Relaxed structures: PbSc2ZrO6

In PbSc2ZrO6, every Sc atom was replaced by Al, Y, La or Bi. Each began in the structure of PbSc2ZrO6, and the atoms and the lattice relaxed within its symmetry.

PbY2ZrO6 (R32), held on the lattice of PbSc2ZrO6, relaxed in PBEsol (VASP):
{"group": "R32", "cell": {"a": 5.647, "c": 13.761}, "sites": [["O", "9d", 0, 0.4053, 0], ["O", "9e", 0, 0.6587, 0.5], ["Pb", "3a", 0, 0, 0], ["Y", "6c", 0, 0, 0.2465], ["Zr", "3b", 0, 0, 0.5]]}
